Relaxed structures: SrNbO3

In SrNbO3, one O atom in 18 (4-fold site) was replaced by N, F or P. All runs used one cell of 30 atoms, in which the atoms and the lattice relaxed.

SrNbO3 (C2/m), relaxed in LDA (Quantum ESPRESSO):
{"group": "C2/m", "cell": {"a": 7.907, "b": 7.911, "c": 4.015, "beta": 90.02}, "sites": [["Nb", "4f", 0.25, 0.25, 0.5], ["O", "4e", 0.25, 0.25, 0], ["O", "4h", 0, 0.2889, 0.5], ["O", "4i", 0.2111, 0, 0.5001], ["Sr", "2a", 0, 0, 0], ["Sr", "2b", 0, 0.5, 0]]}

N substituting for O (4-fold site) in SrNbO3 (C2/m), 1 in 18, relaxed in LDA (Quantum ESPRESSO):
30
Lattice="5.5984 -0.0085 4.0109 -0.0085 5.5984 4.0109 -5.5906 -5.5906 4.0119" pbc="T T T"
Nb -2.789 -2.79 2.002
O -1.183 -1.605 2.021
Nb -0.005 0 2.013
O 1.157 1.622 1.995
O -2.83 -2.75 4
Sr -0.041 -2.845 4.047
O -0.023 0.04 4.013
Sr 2.815 0.011 3.997
Sr 0.022 2.826 3.991
O 2.762 2.804 4.02
O 0 5.565 4.02
Sr -2.821 -0.018 4.052
N -1.578 -4.382 5.995
Nb -2.773 -2.836 6.013
O -1.201 -1.578 6.01
O -3.974 -1.171 6.03
O 1.607 -1.196 5.97
Nb 0.005 0.006 6.013
O 3.975 1.172 5.996
O 1.19 1.612 6.032
Nb 2.795 2.79 6.024
O 4.417 3.952 6.005
O 1.608 4.412 6.05
O -1.59 1.214 6.062
Sr -0.005 -2.808 8.003
Sr -2.82 -0.017 8.002
O 0.045 -0.035 8.011
O 2.835 2.772 8.024
Nb -0.041 0.022 10.024
O 1.217 1.594 10.021

F substituting for O (4-fold site) in SrNbO3 (C2/m), 1 in 18, relaxed in LDA (Quantum ESPRESSO):
30
Lattice="5.6088 -0.0021 4.0211 -0.0021 5.6088 4.0211 -5.6037 -5.6037 4.0171" pbc="T T T"
Nb -2.806 -2.803 2.016
O -1.191 -1.601 1.994
Nb 0.017 0.013 2
O 1.191 1.634 2.026
O -2.757 -2.862 4.027
O 0.054 -0.043 4.02
Sr -0.043 2.762 4.042
Sr 2.759 -0.047 4.114
Nb -2.838 -2.736 6.028
O -1.165 -1.634 6.026
O -3.978 -1.172 5.995
Nb 0 -0.003 6.037
O -1.618 1.188 5.957
O 1.202 1.613 6.015
Nb 2.816 2.821 6.021
O 4.438 3.994 6.047
O 1.617 4.423 5.981
F -1.783 -4.588 6.062
O 1.636 -1.17 6.111
O 4.017 1.211 6.08
O 0 -5.56 8.028
O -2.755 -2.805 8.028
Sr -2.825 -0.02 7.988
O -0.059 0.046 8.048
Sr 2.833 0.028 8.008
Sr 0.049 2.854 7.983
O 2.761 2.857 8.041
Sr 0.04 -2.765 8.07
Nb 0.067 -0.035 10.049
O 1.169 1.638 10.048

P substituting for O (4-fold site) in SrNbO3 (C2/m), 1 in 18, relaxed in LDA (Quantum ESPRESSO):
30
Lattice="5.7491 -0.125 3.9787 -0.125 5.7491 3.9787 -5.6223 -5.6223 3.9762" pbc="T T T"
O -1.327 -1.469 2
Nb 0.005 0.024 1.975
O 1.099 1.676 1.974
O -2.918 -2.7 3.948
O -0.103 0.128 3.974
Sr -0.098 2.839 4.047
O 2.573 3.06 4.011
O 0.123 5.51 4.011
Sr 2.758 -0.179 4.15
O 1.46 -1.477 5.847
O -4.055 -1.118 5.794
O 4.121 1.184 5.791
Nb -2.936 -2.695 5.964
O -1.413 -1.365 5.961
Nb -0.021 0.005 5.98
O 1.343 1.485 5.979
Nb 2.836 2.817 5.954
Nb -2.932 2.916 5.98
O 4.488 3.911 5.953
P -1.478 -4.415 6.07
O -1.47 1.467 6.09
O 1.465 4.403 6.192
Sr -2.914 0.023 7.836
Sr 0.127 -2.81 7.94
O 0.112 -0.106 7.926
Sr 2.914 -0.023 7.924
Sr -0.057 2.88 7.924
O 2.94 2.71 7.952
Nb 0.117 -0.124 9.943
O 1.448 1.399 9.94
